Sr3Ti2GeO9 (P-3m1)

Sr3Ti2GeO9 was built from Sr3Ti2SnO9 (P-3m1; itself made from SrTiO3 by substitution) by replacing Sn by Ge.

We optimised the atoms and lattice with plane-wave HSE06, keeping the symmetry. We then ran the hybrid HISS on the result. For comparison we relaxed it with r2SCAN and the machine-learned potential MACE-MPA-0.

Computing times, on virtual CPUs of a shared AMD EPYC server
Method | k-points | One run
HSE06 | 6×6×4 | 53 s on 4 CPUs
r2SCAN | 6×6×4 | 36 s on 1 CPU
HISS | 3×3×2 | 41 s on 1 CPU
MACE-MPA-0 | n/a | under 1 s on 1 CPU
One run is the wall time to compute the 15-atom cell from scratch, at fixed geometry with those k-points, plus any analysis of its bands, orbitals and charges, which differs between methods.

HISS is a doubly range-separated hybrid on PBE, with exact exchange only at middle range.

The crystal is trigonal (P-3m1). Its primitive cell in POSCAR format:
Sr3Ti2GeO9
1.0
5.4583 0 0
-2.7291 4.727 0
0 0 6.6857
O Ti Sr Ge
9 2 3 1
Direct
0 0.5 0
0.5 0 0
0.1639 0.8361 0.3366
0.3278 0.1639 0.6634
0.8361 0.6722 0.6634
0.5 0.5 0
0.6722 0.8361 0.3366
0.1639 0.3278 0.3366
0.8361 0.1639 0.6634
0.3333 0.6667 0.1702
0.6667 0.3333 0.8298
0 0 0
0.3333 0.6667 0.6665
0.6667 0.3333 0.3335
0 0 0.5

Ti has 6 O at 1.94 to 1.95 Å; Ge has 6 O at 1.90 Å.

Band gap (eV): HSE06 gives 3.94, r2SCAN gives 2.74, HISS gives 4.70
Formation energy (eV/atom): HSE06 gives −2.964, r2SCAN gives −3.143, MACE-MPA-0 gives −3.003
Volume per atom (Å³): HSE06 gives 11.50, r2SCAN gives 11.59, MACE-MPA-0 gives 11.92
Bulk modulus (GPa): MACE-MPA-0 gives 169
Harmonic-mean electron mass (m_e): r2SCAN gives 1.013
Shear modulus (GPa): MACE-MPA-0 gives 109
Debye temperature from elasticity (K): MACE-MPA-0 gives 654
Highest TO phonon at Γ (cm⁻¹): MACE-MPA-0 gives 780

In HSE06 the gap is indirect.

At 0 K, PBEsol in a DFT program finds no imaginary vibration at the zone centre.